Relaxed structures: Sn2SiGe7

One point defect at a time was put into Sn2SiGe7: Ge vacancy (site 7 of 7); Sn vacancy (next to 4 Ge); Sn vacancy (next to 3 Ge and 1 Si). The perfect cell has 30 atoms. Its lattice was held, and the atoms relaxed.

A neutral Ge vacancy (site 7 of 7) in Sn2SiGe7 (Cm), 30-atom cell, relaxed in r2SCAN:
29
Lattice="-6.8353 -6.1789 -0.0067 -6.8353 6.1789 -0.0067 4.9626 0 -8.797" pbc="T T T"
Ge -0.64 -4.119 -8.696
Sn 0.071 -2.034 -7.251
Sn -6.764 -0.025 -7.258
Sn -0.003 2.06 -7.307
Ge -4.215 -4.119 -6.75
Ge -4.179 0.011 -6.659
Ge -4.179 4.109 -6.659
Ge -3.661 -2.101 -5.41
Ge -10.496 0.041 -5.417
Ge -3.774 2.06 -5.241
Ge -1.297 2.06 -4.967
Ge -1.183 -2.095 -4.905
Ge -8.019 0.036 -4.912
Si -7.43 -2.08 -3.805
Si -0.595 0.02 -3.799
Si -7.185 2.06 -3.7
Ge -5.045 -2.051 -3.345
Ge 1.79 -0.009 -3.339
Ge -4.626 0.19 -2.302
Ge -4.626 3.93 -2.302
Ge -4.476 -4.119 -2.075
Sn -8.852 -2.073 -1.6
Sn -2.017 0.014 -1.593
Sn -8.7 2.06 -1.556
Ge -8.051 -4.119 -0.141
Ge -8.057 -0.01 -0.08
Ge -8.057 4.129 -0.08
Ge -5.61 -0.015 -0.018
Ge -5.61 4.134 -0.018

A neutral Ge vacancy (site 7 of 7) in Sn2SiGe7 (Cm), 30-atom cell, relaxed in PBEsol:
29
Lattice="-6.8277 -6.1718 -0.0067 -6.8277 6.1718 -0.0067 4.957 0 -8.7873" pbc="T T T"
Ge -0.623 -4.115 -8.676
Sn -0.039 2.057 -7.3
Sn 0.078 -2.007 -7.23
Sn -6.75 -0.051 -7.237
Ge -4.231 -4.115 -6.74
Ge -4.161 0.018 -6.624
Ge -4.161 4.096 -6.624
Ge -3.639 -2.108 -5.388
Ge -10.466 0.051 -5.395
Ge -3.864 2.057 -5.128
Ge -1.348 2.057 -4.954
Ge -1.153 -2.123 -4.864
Ge -7.98 0.066 -4.87
Si -7.426 -2.081 -3.806
Si -0.598 0.023 -3.799
Si -6.943 2.057 -3.653
Ge -5.04 -2.029 -3.326
Ge 1.787 -0.028 -3.319
Ge -4.68 0.307 -2.392
Ge -4.68 3.807 -2.392
Ge -4.452 -4.115 -2.079
Sn -8.887 -2.076 -1.617
Sn -2.059 0.019 -1.61
Sn -8.65 2.057 -1.61
Ge -8.041 -4.115 -0.142
Ge -8.06 -0.012 -0.08
Ge -5.604 -0.018 -0.064
Ge -8.06 4.126 -0.08
Ge -5.604 4.132 -0.064

A neutral Sn vacancy (next to 4 Ge) in Sn2SiGe7 (Cm), 30-atom cell, relaxed in r2SCAN:
29
Lattice="-6.8353 -6.1789 -0.0067 -6.8353 6.1789 -0.0067 4.9626 0 -8.797" pbc="T T T"
Ge -3.181 0 -8.784
Ge -0.703 0 -8.654
Ge -0.584 -4.611 -8.592
Ge -0.584 4.611 -8.592
Sn 0.024 -2.243 -7.321
Sn 0.024 2.243 -7.321
Ge -4.207 -4.103 -6.772
Ge -4.207 4.103 -6.772
Ge -4.537 0 -6.661
Ge -10.45 0 -5.525
Ge -3.711 -2.047 -5.446
Ge -3.711 2.047 -5.446
Ge -7.956 0 -5.095
Ge -1.25 -2.056 -4.993
Ge -1.25 2.056 -4.993
Si -7.428 -2.053 -3.85
Si -7.428 2.053 -3.85
Si -0.582 0 -3.825
Ge 1.845 0 -3.404
Ge -5.061 -2.1 -3.347
Ge -5.061 2.1 -3.347
Ge -4.574 0 -2.08
Ge -4.501 -4.163 -2.028
Ge -4.501 4.163 -2.028
Sn -8.71 -2.026 -1.565
Sn -1.957 0 -1.564
Sn -8.71 2.026 -1.565
Ge -7.958 -4.145 -0.128
Ge -7.958 4.145 -0.128

A neutral Sn vacancy (next to 4 Ge) in Sn2SiGe7 (Cm), 30-atom cell, relaxed in PBEsol:
29
Lattice="-6.8277 -6.1718 -0.0067 -6.8277 6.1718 -0.0067 4.957 0 -8.7873" pbc="T T T"
Ge -3.199 0 -8.753
Ge -0.714 0 -8.641
Ge -0.537 -4.688 -8.499
Ge -0.537 4.688 -8.499
Sn 0.018 -2.244 -7.318
Sn 0.018 2.244 -7.318
Ge -4.202 -4.099 -6.77
Ge -4.202 4.099 -6.77
Ge -4.655 0 -6.674
Ge -10.418 0 -5.519
Ge -3.726 -2.03 -5.45
Ge -3.726 2.03 -5.45
Ge -7.881 0 -5.24
Ge -1.258 -2.05 -4.986
Ge -1.258 2.05 -4.986
Si -7.432 -2.029 -3.882
Si -7.432 2.029 -3.882
Si -0.571 0 -3.817
Ge 1.859 0 -3.389
Ge -5.069 -2.11 -3.34
Ge -5.069 2.11 -3.34
Ge -4.579 0 -2.082
Ge -4.507 -4.159 -1.986
Ge -4.507 4.159 -1.986
Sn -8.694 -2.02 -1.581
Sn -1.952 0 -1.555
Sn -8.694 2.02 -1.581
Ge -7.904 -4.131 -0.12
Ge -7.904 4.131 -0.12

A neutral Sn vacancy (next to 3 Ge and 1 Si) in Sn2SiGe7 (Cm), 30-atom cell, relaxed in r2SCAN:
29
Lattice="-6.8353 -6.1789 -0.0067 -6.8353 6.1789 -0.0067 4.9626 0 -8.797" pbc="T T T"
Ge -0.75 -4.147 -8.688
Ge -0.75 4.147 -8.688
Sn 0.009 -2.024 -7.273
Sn -6.744 0 -7.26
Sn 0.009 2.024 -7.273
Ge -4.205 -4.162 -6.791
Ge -4.205 4.162 -6.791
Ge -4.138 0 -6.735
Ge -3.696 -2.095 -5.454
Ge -3.696 2.095 -5.454
Ge -10.586 0 -5.411
Ge -1.272 -2.066 -4.924
Ge -8.111 0 -4.942
Ge -1.272 2.066 -4.924
Si -7.437 -2.054 -3.77
Si -0.659 0 -3.785
Si -7.437 2.054 -3.77
Ge -5.038 -2.031 -3.35
Ge -5.038 2.031 -3.35
Ge 1.732 0 -3.278
Ge -4.134 0 -2.14
Ge -4.503 -4.092 -2.046
Ge -4.503 4.092 -2.046
Sn -8.728 -2.241 -1.502
Sn -8.728 2.241 -1.502
Ge -8.122 -4.611 -0.228
Ge -8.013 0 -0.156
Ge -8.122 4.611 -0.228
Ge -5.54 0 -0.047

A neutral Sn vacancy (next to 3 Ge and 1 Si) in Sn2SiGe7 (Cm), 30-atom cell, relaxed in PBEsol:
29
Lattice="-6.8277 -6.1718 -0.0067 -6.8277 6.1718 -0.0067 4.957 0 -8.7873" pbc="T T T"
Ge -0.792 -4.132 -8.689
Ge -0.792 4.132 -8.689
Sn -6.737 0 -7.263
Sn 0.004 -2.019 -7.243
Sn 0.004 2.019 -7.243
Ge -4.185 -4.159 -6.831
Ge -4.185 4.159 -6.831
Ge -4.118 0 -6.724
Ge -3.67 -2.109 -5.455
Ge -3.67 2.109 -5.455
Ge -10.603 0 -5.414
Ge -1.249 -2.029 -4.872
Ge -8.117 0 -4.941
Ge -1.249 2.029 -4.872
Si -7.418 -2.049 -3.771
Si -7.418 2.049 -3.771
Si -0.774 0 -3.549
Ge -5.009 -2.023 -3.345
Ge 1.685 0 -3.272
Ge -5.009 2.023 -3.345
Ge -4.02 0 -2.136
Ge -4.495 -4.094 -2.041
Ge -4.495 4.094 -2.041
Sn -8.708 -2.24 -1.501
Sn -8.708 2.24 -1.501
Ge -8.156 -4.695 -0.325
Ge -8.156 4.695 -0.325
Ge -7.986 0 -0.163
Ge -5.501 0 -0.068
